Relaxed structures: Cs2HgGeCl6

One point defect at a time was put into Cs2HgGeCl6: Cl vacancy (next to 1 Ge and 1 Hg); Hg interstitial; Cu interstitial. The perfect cell has 30 atoms. Its lattice was held, and the atoms relaxed.

A neutral Cl vacancy (next to 1 Ge and 1 Hg) in Cs2HgGeCl6 (Amm2), 30-atom cell, relaxed in PBEsol:
29
Lattice="-7.5039 0 -0.0427 0.0595 0 -10.4622 -3.7519 -11.2137 -0.0213" pbc="T T T"
Cl -3.786 -7.611 -10.394
Cl -7.538 -3.602 -10.416
Cl -3.721 0 -10.105
Cl -2.02 -5.717 -7.895
Cl -5.772 -5.497 -7.917
Ge -7.415 -3.729 -7.857
Cl -9.504 -9.237 -7.781
Ge -3.663 -7.485 -7.836
Cl -5.752 -1.977 -7.759
Ge -3.663 0 -7.758
Cl -5.779 -9.467 -7.65
Cl -2.027 -1.747 -7.629
Cl -3.796 -7.426 -5.295
Cl -7.548 -3.787 -5.316
Cs -7.531 -7.292 -5.177
Cs -3.779 -3.921 -5.156
Cs 0.02 0 -5.162
Cl -9.376 -9.378 -2.751
Cl -5.656 -9.377 -2.741
Cl -5.624 -1.836 -2.73
Cl -1.904 -1.837 -2.72
Hg -3.768 -7.5 -2.605
Cl -5.662 -5.611 -2.561
Hg -7.52 -3.714 -2.626
Hg -3.76 0 -2.631
Cl -1.91 -5.603 -2.54
Cs -7.564 -7.419 -0.067
Cs -3.812 -3.794 -0.046
Cs -0.031 0 -0.03

A neutral Hg interstitial in Cs2HgGeCl6 (Amm2), 30-atom cell, relaxed in PBEsol:
{"group": "Amm2", "cell": {"a": 10.462, "b": 22.427, "c": 7.504}, "sites": [["Cl", "4c", 0.2513, 0, 0.5236], ["Cl", "4d", 0, 0.082, 0.7748], ["Cl", "4d", 0, 0.0865, 0.2806], ["Cl", "4d", 0, 0.249, 0.7496], ["Cl", "4e", 0.5, 0.0757, 0.2654], ["Cl", "4e", 0.5, 0.1252, 0.6978], ["Cl", "4e", 0.5, 0.2347, 0.3337], ["Cl", "8f", 0.25, 0.1661, 0.0125], ["Cs", "4c", 0.2092, 0, 0.0529], ["Cs", "8f", 0.2297, 0.1687, 0.5049], ["Ge", "2b", 0.5, 0, 0.4794], ["Ge", "4e", 0.5, 0.1726, 0.9773], ["Hg", "2a", 0, 0, 0.5219], ["Hg", "2b", 0.5, 0, 0.8699], ["Hg", "4d", 0, 0.1673, 0.0098]]}

A neutral Cu interstitial in Cs2HgGeCl6 (Amm2), 30-atom cell, relaxed in PBEsol:
{"group": "Amm2", "cell": {"a": 10.462, "b": 22.427, "c": 7.504}, "sites": [["Cl", "4c", 0.2585, 0, 0.5108], ["Cl", "4d", 0, 0.0851, 0.7525], ["Cl", "4d", 0, 0.0854, 0.2609], ["Cl", "4d", 0, 0.25, 0.7555], ["Cl", "4e", 0.5, 0.0727, 0.2522], ["Cl", "4e", 0.5, 0.0775, 0.8042], ["Cl", "4e", 0.5, 0.2369, 0.7468], ["Cl", "8f", 0.2585, 0.1668, 0.0101], ["Cs", "4c", 0.2044, 0, 0.0085], ["Cs", "8f", 0.2351, 0.1683, 0.5055], ["Cu", "2b", 0.5, 0, 0.0071], ["Ge", "2b", 0.5, 0, 0.5007], ["Ge", "4e", 0.5, 0.1698, 0.0012], ["Hg", "2a", 0, 0, 0.5059], ["Hg", "4d", 0, 0.1675, 0.0054]]}
